Crystal record: Zr2HfCN2 (I4/mmm)

This crystal was built from Ti2HfCN2 (I4/mmm; itself made from TiN by substitution) by replacing Ti by Zr.

Structure relaxed by PBE in the program VASP. Relaxed separately: the machine-learned potential PET-OMat-S.

Computing times, on virtual CPUs of a shared server
Method | k-points | One run
PBE (VASP) | 15×15×15 | 3.9 min on 6 CPUs
PET-OMat-S | n/a | under 1 s on 1 CPU
One run is the wall time to compute the 6-atom cell from scratch, at fixed geometry with those k-points, plus any analysis of its bands, orbitals and charges, which differs between methods.

The density of states is a broadened average over interpolated bands, and can be 20% or more from the value at the Fermi level itself. The formation energy's elemental references include diamond-cubic C.

data_Zr2HfCN2
_symmetry_space_group_name_H-M 'I4/mmm'
_symmetry_Int_Tables_number 139
_cell_length_a 3.259
_cell_length_b 3.259
_cell_length_c 13.88
_cell_angle_alpha 90
_cell_angle_beta 90
_cell_angle_gamma 90
loop_
_atom_site_label
_atom_site_fract_x
_atom_site_fract_y
_atom_site_fract_z
C1 0 0 0.5
N1 0 0 0.1664
Zr1 0 0 0.3355
Hf1 0 0 0

Property | Method and value
Formation energy (eV/atom) | PBE gives −1.541, PET-OMat-S gives −1.576
Volume per atom (Å³) | PBE gives 12.28, PET-OMat-S gives 12.28
Bulk modulus (GPa) | PET-OMat-S gives 236
Density of states at E_F (states/eV per atom) | PBE gives 0.27

It has no band gap in PBE.

At 0 K, PET-OMat-S finds no imaginary vibration in a supercell of 48 atoms.